Relaxed structures: ScTe

In ScTe, every Sc atom was replaced by Y, Lu or Bi. Each began in the structure of ScTe, and the atoms and the lattice relaxed within its symmetry.

YTe (P63/mmc), relaxed in r2SCAN (VASP):
{"group": "P6_3/mmc", "cell": {"a": 4.292, "c": 14.735}, "sites": [["Te", "2a", 0, 0, 0], ["Te", "2c", "1/3", "2/3", 0.25], ["Y", "4f", "1/3", "2/3", 0.6187]]}

YTe (P63/mmc), relaxed in PBEsol (VASP):
{"group": "P6_3/mmc", "cell": {"a": 4.212, "c": 14.672}, "sites": [["Te", "2a", 0, 0, 0], ["Te", "2c", "1/3", "2/3", 0.25], ["Y", "4f", "1/3", "2/3", 0.6187]]}

LuTe (P63/mmc), relaxed in r2SCAN (VASP):
{"group": "P6_3/mmc", "cell": {"a": 4.181, "c": 14.471}, "sites": [["Lu", "4f", "1/3", "2/3", 0.6202], ["Te", "2a", 0, 0, 0], ["Te", "2c", "1/3", "2/3", 0.25]]}

LuTe (P63/mmc), relaxed in PBEsol (VASP):
{"group": "P6_3/mmc", "cell": {"a": 4.099, "c": 14.506}, "sites": [["Lu", "4f", "1/3", "2/3", 0.6202], ["Te", "2a", 0, 0, 0], ["Te", "2c", "1/3", "2/3", 0.25]]}

BiTe (P63/mmc), unstable to distortion according to a learned potential, relaxed in PBEsol (VASP):
{"group": "P6_3/mmc", "cell": {"a": 4.121, "c": 17.219}, "sites": [["Bi", "4f", "1/3", "2/3", 0.6235], ["Te", "2a", 0, 0, 0], ["Te", "2c", "1/3", "2/3", 0.25]]}

YTe (P63/mmc), held on the lattice of ScTe, relaxed in r2SCAN (VASP):
{"group": "P6_3/mmc", "cell": {"a": 4.136, "c": 13.769}, "sites": [["Te", "2a", 0, 0, 0], ["Te", "2c", "1/3", "2/3", 0.25], ["Y", "4f", "1/3", "2/3", 0.6181]]}

YTe (P63/mmc), held on the lattice of ScTe, relaxed in PBEsol (VASP):
{"group": "P6_3/mmc", "cell": {"a": 4.064, "c": 13.653}, "sites": [["Te", "2a", 0, 0, 0], ["Te", "2c", "1/3", "2/3", 0.25], ["Y", "4f", "1/3", "2/3", 0.6182]]}
